Relaxed structures: WMo2

A uniaxial stress strained WMo2 along [001]. Positive strain is tensile. Indices refer to the conventional cell of the ordered crystal (Fmmm). On the cubic axes of the simpler crystal in which Mo and W aren't told apart, [001] is of the type <110>. The atoms and the rest of the lattice relaxed, so that the only stress is the imposed one.

WMo2 (Fmmm), -2% uniaxial strain along [001], relaxed in PBEsol (VASP):
{"group": "Fmmm", "cell": {"a": 3.153, "b": 4.477, "c": 13.068}, "sites": [["Mo", "8i", 0, 0, 0.333], ["W", "4a", 0, 0, 0]]}

WMo2 (Fmmm), -1% uniaxial strain along [001], relaxed in PBEsol (VASP):
{"group": "Fmmm", "cell": {"a": 3.145, "b": 4.458, "c": 13.202}, "sites": [["Mo", "8i", 0, 0, 0.333], ["W", "4a", 0, 0, 0]]}

WMo2 (Fmmm), +1% uniaxial strain along [001], relaxed in PBEsol (VASP):
{"group": "Fmmm", "cell": {"a": 3.133, "b": 4.42, "c": 13.468}, "sites": [["Mo", "8i", 0, 0, 0.333], ["W", "4a", 0, 0, 0]]}

WMo2 (Fmmm), +2% uniaxial strain along [001], relaxed in PBEsol (VASP):
{"group": "Fmmm", "cell": {"a": 3.127, "b": 4.402, "c": 13.602}, "sites": [["Mo", "8i", 0, 0, 0.3331], ["W", "4a", 0, 0, 0]]}

WMo2 (Fmmm), +2% uniaxial strain along [001], other dimensions held, relaxed in PBEsol (VASP):
{"group": "Fmmm", "cell": {"a": 3.139, "b": 4.439, "c": 13.602}, "sites": [["Mo", "8i", 0, 0, 0.3331], ["W", "4a", 0, 0, 0]]}
